Crystal record: Ti2SnMoO8 (Immm)

Ti2SnMoO8 was derived from VO2 (P42/mnm) by replacing 25% of the V by Mo in an ordered pattern, then replacing 33.3% of the V by Sn in an ordered pattern, then replacing V by Ti.

How was it computed?
We optimised the atoms and lattice with plane-wave PBEsol in VASP, keeping the symmetry. We then ran r2SCAN (VASP) on the result. For comparison we relaxed it with the machine-learned potential MACE-MPA-0.

Computing times, on virtual CPUs of a shared server
Method | k-points | One run
PBEsol (VASP) | 7×7×7 | 2 min on 8 CPUs
r2SCAN (VASP) | 7×7×7 | 6.3 min on 4 CPUs
MACE-MPA-0 | n/a | under 1 s on 1 CPU
One run is the wall time to compute the 12-atom cell from scratch, at fixed geometry with those k-points, plus any analysis of its bands, orbitals and charges, which differs between methods.

The density of states is a broadened average over interpolated bands, and can be 20% or more from the value at the Fermi level itself. PBEsol often misses the gap of magnetic compounds like this one. The spins were started parallel, and another order may lie lower.

What does the calculation predict?
Method | Formation energy (eV/atom) | Spin moment per atom (μB) | Volume per atom (Å³) | Density of states within 0.4 eV of E_F (states/eV per atom)
PBEsol | −2.453 | 0.16 | 11.06 | 0.29
MACE-MPA-0 | n/a | n/a | 11.63 | n/a
r2SCAN | n/a | 0.17 | n/a | 0.19

It has no band gap in PBEsol, and the states at the Fermi level are mainly Mo d and Ti d.

What is known of its stability?
At 0 K, MACE-MPA-0 finds it unstable, with imaginary vibration at the zone centre (down to 126i cm⁻¹).

Where are the atoms?
Orthorhombic, Immm (No. 71), with a = 6.135 Å, b = 6.564 Å, c = 6.592 Å
O 4g (0, 0.305, 0), 4h (0, 0.187, 1/2), 8m (0.241, 0, 0.201)
Mo 2a (0, 0, 0)
Sn 2b (1/2, 0, 0)
Ti 4f (0.249, 0, 1/2)